Relaxed structures: CuZn2GaTe4

In CuZn2GaTe4, one Te atom in 20 was replaced by As or Se. All runs used one cell of 40 atoms, in which the atoms and the lattice relaxed.

CuZn2GaTe4 (I-42m), relaxed in r2SCAN+D4:
{"group": "I-42m", "cell": {"a": 6.046, "c": 12.064}, "sites": [["Cu", "2a", 0, 0, 0], ["Ga", "2b", 0, 0, 0.5], ["Te", "8i", 0.2453, 0.2453, 0.8772], ["Zn", "4d", 0, 0.5, 0.25]]}

As substituting for Te in CuZn2GaTe4 (I-42m), 1 in 20, relaxed in r2SCAN:
40
Lattice="-9.068 3.0201 6.0335 -3.0282 -9.0707 6.0302 3.0253 9.0724 6.0314" pbc="T T T"
Zn -3.017 -0.012 3.028
Zn 0.016 3.016 3.031
Te -1.527 -1.516 4.584
Te -4.482 1.543 4.577
Te -1.541 4.483 4.579
Cu -3.032 -3.026 6.016
Ga -6.037 -0.016 6.04
Ga 0.015 6.057 6.022
Cu -2.929 2.923 6.127
Ga -0.136 0.144 6.171
Te -4.507 -7.589 7.513
Te -1.542 -4.505 7.512
Te -4.48 -1.535 7.53
Te -7.59 1.535 7.517
As -1.564 1.564 7.5
Te -4.494 4.473 7.508
Te -1.546 7.594 7.511
Zn -2.893 0.131 8.903
Zn -0.133 2.9 8.901
Zn -3.017 6.028 9.049
Zn -6.031 -3.031 9.053
Zn -9.091 0.006 9.063
Zn -6.053 3.02 9.078
Te -1.495 -1.457 10.55
Te -10.636 -4.558 10.554
Te -7.529 -1.488 10.584
Te -4.536 1.459 10.556
Te -7.548 4.548 10.617
Te -1.458 4.536 10.557
Te -4.563 7.521 10.583
Ga -3.024 3.024 12.045
Ga -9.079 -3.044 12.058
Cu -6.052 0.019 12.055
Cu -6.059 6.054 12.072
Te -7.546 1.511 13.526
Te -4.561 4.563 13.549
Te -7.548 7.521 13.564
Zn -9.055 0.017 15.076
Zn -6.052 3.01 15.091
Cu -9.067 3.016 18.081

As substituting for Te in CuZn2GaTe4 (I-42m), 1 in 20, relaxed in PBEsol:
40
Lattice="-8.9963 2.9968 5.995 -3.0051 -8.9994 5.99 3.0006 9.0021 5.9918" pbc="T T T"
Zn -2.993 -0.013 3.008
Zn 0.017 2.993 3.011
Te -4.436 1.541 4.546
Te -1.539 4.437 4.548
Te -1.521 -1.513 4.555
Cu -3.008 -3.001 5.976
Ga -5.989 -0.016 6
Ga 0.014 6.01 5.983
Ga -0.137 0.145 6.134
Cu -2.917 2.912 6.076
Te -4.462 -7.54 7.464
Te -1.542 -4.458 7.463
Te -4.434 -1.532 7.482
Te -7.539 1.534 7.468
As -1.569 1.569 7.451
Te -4.449 4.428 7.46
Te -1.545 7.544 7.463
Zn -2.875 0.125 8.849
Zn -0.13 2.882 8.847
Zn -5.983 -3.008 8.993
Zn -9.017 0.006 9.004
Zn -6.005 2.996 9.018
Zn -2.994 5.982 8.991
Te -10.564 -4.53 10.483
Te -7.459 -1.467 10.514
Te -1.476 -1.434 10.479
Te -4.509 1.434 10.485
Te -7.479 4.519 10.549
Te -1.435 4.51 10.487
Te -4.539 7.452 10.514
Ga -9.008 -3.019 11.98
Cu -6.005 0.019 11.976
Ga -3.002 3.001 11.966
Cu -6.012 6.006 11.994
Te -7.478 1.49 13.434
Te -4.537 4.538 13.461
Te -7.479 7.452 13.48
Zn -8.984 0.018 14.977
Zn -6.006 2.986 14.992
Cu -8.997 2.995 17.963

As substituting for Te in CuZn2GaTe4 (I-42m), 1 in 20, relaxed in r2SCAN+D4:
40
Lattice="-9.0272 3.0066 6.0068 -3.0147 -9.0292 6.003 3.0115 9.0314 6.0046" pbc="T T T"
Zn -3.004 -0.012 3.015
Zn 0.016 3.003 3.017
Te -1.52 -1.509 4.563
Te -4.461 1.537 4.557
Te -1.536 4.461 4.559
Cu -3.017 -3.012 5.99
Ga -6.01 -0.016 6.013
Ga 0.014 6.03 5.995
Ga -0.135 0.143 6.144
Cu -2.918 2.912 6.098
Te -4.486 -7.555 7.48
Te -1.536 -4.483 7.479
Te -4.459 -1.529 7.497
Te -7.556 1.529 7.483
As -1.558 1.559 7.467
Te -4.474 4.452 7.475
Te -1.54 7.56 7.478
Zn -2.882 0.129 8.864
Zn -0.133 2.888 8.862
Zn -6.003 -3.018 9.013
Zn -9.049 0.006 9.023
Zn -6.026 3.006 9.037
Zn -3.004 6.001 9.009
Te -10.59 -4.536 10.505
Te -7.494 -1.48 10.536
Te -1.489 -1.449 10.501
Te -4.516 1.45 10.507
Te -1.45 4.517 10.509
Te -4.543 7.486 10.536
Te -7.513 4.527 10.569
Ga -9.038 -3.029 12.004
Cu -6.025 0.019 12.001
Ga -3.011 3.01 11.991
Cu -6.032 6.027 12.019
Te -7.511 1.505 13.465
Te -4.541 4.544 13.489
Te -7.513 7.487 13.506
Zn -9.014 0.018 15.009
Zn -6.025 2.996 15.024
Cu -9.027 3.004 18

As substituting for Te in CuZn2GaTe4 (I-42m), 1 in 20, relaxed in HSE06:
40
Lattice="-9.1101 3.0314 6.065 -3.0498 -9.1094 6.0529 3.0423 9.1177 6.0616" pbc="T T T"
Zn -3.032 -0.013 3.042
Zn 0.016 3.032 3.044
Te -1.526 -1.513 4.605
Te -4.512 1.536 4.605
Te -1.535 4.514 4.607
Cu -3.05 -3.036 6.041
Ga -6.068 -0.018 6.069
Ga 0.015 6.09 6.051
Ga -0.136 0.146 6.188
Cu -2.947 2.941 6.152
Te -4.546 -7.612 7.544
Te -1.541 -4.534 7.542
As -1.558 1.561 7.535
Te -4.525 4.503 7.543
Te -1.54 7.62 7.548
Te -4.516 -1.534 7.564
Te -7.613 1.53 7.553
Zn -2.918 0.133 8.945
Zn -0.134 2.925 8.941
Zn -6.067 -3.044 9.093
Zn -9.136 0.007 9.106
Zn -6.083 3.036 9.121
Zn -3.033 6.059 9.092
Te -10.68 -4.569 10.605
Te -7.577 -1.506 10.636
Te -1.516 -1.47 10.598
Te -4.55 1.479 10.61
Te -1.477 4.55 10.609
Te -4.572 7.569 10.637
Te -7.591 4.558 10.67
Ga -9.128 -3.055 12.11
Cu -6.088 0.025 12.112
Ga -3.041 3.041 12.1
Cu -6.089 6.086 12.129
Te -7.596 1.531 13.591
Te -4.572 4.576 13.612
Te -7.591 7.57 13.629
Zn -9.104 0.021 15.144
Zn -6.085 3.03 15.159
Cu -9.114 3.035 18.166

Se substituting for Te in CuZn2GaTe4 (I-42m), 1 in 20, relaxed in r2SCAN:
40
Lattice="-9.075 3.0216 6.0305 -3.0246 -9.0784 6.0378 3.0297 9.0736 6.0332" pbc="T T T"
Zn -3.032 0.003 3.022
Zn -0.003 3.031 3.022
Te -1.548 -1.515 4.586
Te -4.485 1.543 4.589
Te -1.548 4.487 4.586
Cu -3.031 -3.055 6.017
Ga -6.048 -0.01 6.041
Ga -0.002 6.073 6.014
Ga -0.058 0.062 6.106
Cu -2.938 2.936 6.132
Te -4.511 -7.593 7.518
Te -1.532 -4.523 7.514
Te -4.479 -1.539 7.516
Te -7.606 1.529 7.52
Se -1.503 1.504 7.512
Te -4.51 4.474 7.516
Te 1.51 4.513 7.519
Te -1.55 7.605 7.51
Zn -2.942 0.07 8.961
Zn -0.071 2.944 8.96
Zn -3.031 6.04 9.039
Zn -6.026 -3.029 9.067
Zn -9.097 -0.004 9.07
Zn -6.076 3.021 9.071
Te -1.477 4.532 10.547
Te -10.636 -4.573 10.557
Te -7.535 -1.488 10.588
Te -1.478 -1.467 10.557
Te -4.534 1.477 10.551
Te -7.559 4.572 10.619
Te -4.562 7.528 10.585
Cu -6.046 0.021 12.05
Ga -9.074 -3.052 12.055
Cu 0.005 -0.006 12.065
Ga -3.021 3.023 12.061
Cu -6.052 6.06 12.08
Te -7.534 1.511 13.548
Te -4.55 4.572 13.552
Zn -9.059 -0.006 15.077
Zn -6.019 3.018 15.104

Se substituting for Te in CuZn2GaTe4 (I-42m), 1 in 20, relaxed in PBEsol:
40
Lattice="-8.9998 2.9971 5.9932 -3.0003 -9.006 6.0001 3.0052 9.0016 5.9959" pbc="T T T"
Zn -3.007 0.003 3.003
Zn -0.003 3.008 3.002
Te -1.545 -1.514 4.556
Te -4.435 1.541 4.563
Te -1.547 4.438 4.559
Cu -3.006 -3.032 5.979
Ga -5.997 -0.011 6.004
Ga -0.003 6.026 5.975
Ga -0.057 0.062 6.067
Cu -2.912 2.91 6.097
Te -4.464 -7.542 7.471
Te -1.528 -4.476 7.467
Te -4.431 -1.539 7.47
Te -7.554 1.526 7.474
Se -1.506 1.507 7.464
Te -4.461 4.425 7.469
Te -1.549 7.555 7.464
Zn -2.918 0.07 8.904
Zn -0.073 2.921 8.904
Zn -5.976 -3.005 9.012
Zn -9.023 -0.005 9.013
Zn -6.027 2.997 9.015
Zn -3.006 5.99 8.982
Te -10.559 -4.546 10.49
Te -7.462 -1.465 10.522
Te -1.456 -1.444 10.489
Te -4.507 1.454 10.485
Te -1.454 4.506 10.482
Te -4.534 7.457 10.519
Te -7.486 4.546 10.552
Ga -8.998 -3.028 11.979
Cu -5.996 0.022 11.975
Cu 0.006 -0.005 11.99
Ga -2.997 3 11.986
Cu -6.002 6.013 12.006
Te -7.458 1.489 13.464
Te -4.523 4.547 13.47
Te -7.494 7.465 13.466
Zn -8.983 -0.005 14.982
Zn -5.967 2.995 15.012

Se substituting for Te in CuZn2GaTe4 (I-42m), 1 in 20, relaxed in r2SCAN+D4:
40
Lattice="-9.0406 3.0055 5.9963 -3.0115 -9.0355 6.0089 3.0213 9.0279 6.0023" pbc="T T T"
Zn -3.02 0.002 3.005
Zn -0.001 3.015 3.006
Te -1.541 -1.509 4.562
Te -4.465 1.536 4.565
Te -1.543 4.463 4.562
Cu -3.018 -3.043 5.987
Ga -6.023 -0.012 6.01
Ga 0 6.042 5.982
Ga -0.054 0.06 6.075
Cu -2.925 2.92 6.101
Te -4.491 -7.557 7.482
Te -1.525 -4.502 7.477
Te -4.459 -1.533 7.479
Te -7.579 1.52 7.48
Se -1.497 1.496 7.473
Te -4.491 4.45 7.477
Te 1.508 4.49 7.483
Te -1.544 7.567 7.471
Zn -2.928 0.068 8.915
Zn -0.068 2.926 8.914
Zn -6 -3.017 9.021
Zn -9.062 -0.007 9.023
Zn -6.053 3.004 9.023
Zn -3.016 6.007 8.992
Te -10.596 -4.553 10.499
Te -7.503 -1.483 10.532
Te -1.468 -1.461 10.502
Te -4.516 1.468 10.495
Te -1.466 4.508 10.492
Te -4.542 7.489 10.529
Te -7.527 4.549 10.562
Ga -9.037 -3.041 11.992
Cu -6.02 0.019 11.987
Cu 0.01 -0.009 12.005
Ga -3.005 3.006 11.999
Cu -6.026 6.028 12.018
Te -7.501 1.501 13.479
Te -4.53 4.547 13.483
Zn -9.02 -0.01 14.998
Zn -5.99 3 15.027

Se substituting for Te in CuZn2GaTe4 (I-42m), 1 in 20, relaxed in HSE06:
40
Lattice="-9.1196 3.0384 6.0534 -3.0394 -9.1293 6.0612 3.0435 9.1235 6.0546" pbc="T T T"
Zn -3.047 0.004 3.033
Zn -0.004 3.048 3.032
Te -1.545 -1.512 4.605
Te -4.52 1.54 4.607
Te -1.544 4.525 4.602
Cu -3.047 -3.073 6.039
Ga -0.003 6.106 6.038
Ga -6.077 -0.008 6.065
Ga -0.057 0.06 6.128
Cu -2.953 2.952 6.153
Te -4.545 -7.624 7.545
Te -1.529 -4.559 7.542
Te -4.514 -1.536 7.543
Te -7.632 1.526 7.549
Se -1.496 1.498 7.541
Te -4.547 4.512 7.542
Te 1.505 4.548 7.545
Te -1.547 7.635 7.536
Zn -2.957 0.067 8.996
Zn -0.069 2.959 8.995
Zn -6.057 -3.044 9.101
Zn -9.142 -0.003 9.105
Zn -6.106 3.039 9.106
Zn -3.045 6.072 9.072
Te -10.675 -4.588 10.6
Te -7.585 -1.509 10.629
Te -1.498 -1.489 10.599
Te -4.546 1.496 10.591
Te -1.495 4.543 10.587
Te -4.572 7.581 10.625
Te -7.609 4.586 10.661
Ga -9.12 -3.067 12.101
Cu -6.077 0.021 12.094
Ga -3.036 3.039 12.104
Cu -6.081 6.094 12.125
Te -7.586 1.529 13.598
Te -4.561 4.585 13.6
Zn -9.105 -0.007 15.135
Zn -6.05 3.035 15.158
Cu -9.115 3.031 18.164
